Crystal record: Cs4NaLiGa2Cl12 (R3m)

This crystal was built from Cs2LiScCl6 (R-3m) by replacing Sc by Ga, then replacing 50% of the Li by Na in an ordered pattern.

Method
Structure relaxed by PBEsol in the program GPAW. Also run on that structure: the hybrid HSE06@PBE (GPAW). Relaxed separately: the machine-learned potential MACE-MPA-0.

Computing times, on virtual CPUs of a shared server
Method | k-points | One run
PBEsol (GPAW) | 3×3×3 | 7.8 min on 2 CPUs
r2SCAN+D3(BJ) (VASP) | 3×3×3 | not given
HSE06@PBE (GPAW) | 2×2×2 | 5.6 min on 4 CPUs
MACE-MPA-0 | n/a | under 1 s on 1 CPU
One run is the wall time to compute the 20-atom cell from scratch, at fixed geometry with those k-points, plus any analysis of its bands, orbitals and charges, which differs between methods.

Structure
The crystal is trigonal (R3m). Its primitive cell in extended XYZ format, in Å:
20
Lattice="0 3.5916 -6.2208 0 -7.1832 0 -11.98 0 4.1472" pbc="T T T"
Na -9.183 -3.592 2.074
Li -2.881 0 -4.147
Cl -7.288 0 -2.192
Cl -7.288 -1.899 1.096
Cl -7.288 -5.285 1.096
Cl -4.504 -3.592 0.154
Cl -4.504 -1.662 -3.188
Cl -4.504 1.662 -3.188
Cl -1.442 0 -1.959
Cl -1.442 1.895 -5.241
Cl -1.442 -1.895 -5.241
Cl -10.676 -3.592 -0.151
Cl -10.676 -5.518 3.186
Cl -10.676 -1.665 3.186
Ga -0.088 0 0
Ga -5.926 0 -4.147
Cs -7.405 -3.592 -2.074
Cs -4.472 0 0
Cs -1.597 -3.592 -2.074
Cs -10.53 0 0

Properties
Property | Method and value
Band gap (eV) | PBEsol gives 3.15, HSE06@PBE gives 4.59
Formation energy (eV/atom) | PBEsol gives −1.727, MACE-MPA-0 gives −1.753
Volume per atom (Å³) | PBEsol gives 26.77, MACE-MPA-0 gives 29.16
Harmonic-mean electron mass (m_e) | PBEsol gives 0.750

In PBEsol the gap is direct; the valence edge is mainly Cl p; the conduction edge is mainly Ga s and Cl p.

Stability
At 0 K, MACE-MPA-0 finds a vibration that is very soft or unstable.